Relaxed structures: MnZn

In MnZn, every Mn atom was replaced by Ti, Ni or Cu. Each began in the structure of MnZn, and the atoms and the lattice relaxed within its symmetry.

TiZn (Pm-3m), held on the lattice of MnZn, relaxed in PBEsol (Quantum ESPRESSO):
{"group": "Pm-3m", "cell": {"a": 2.936}, "sites": [["Ti", "1a", 0, 0, 0], ["Zn", "1b", 0.5, 0.5, 0.5]]}
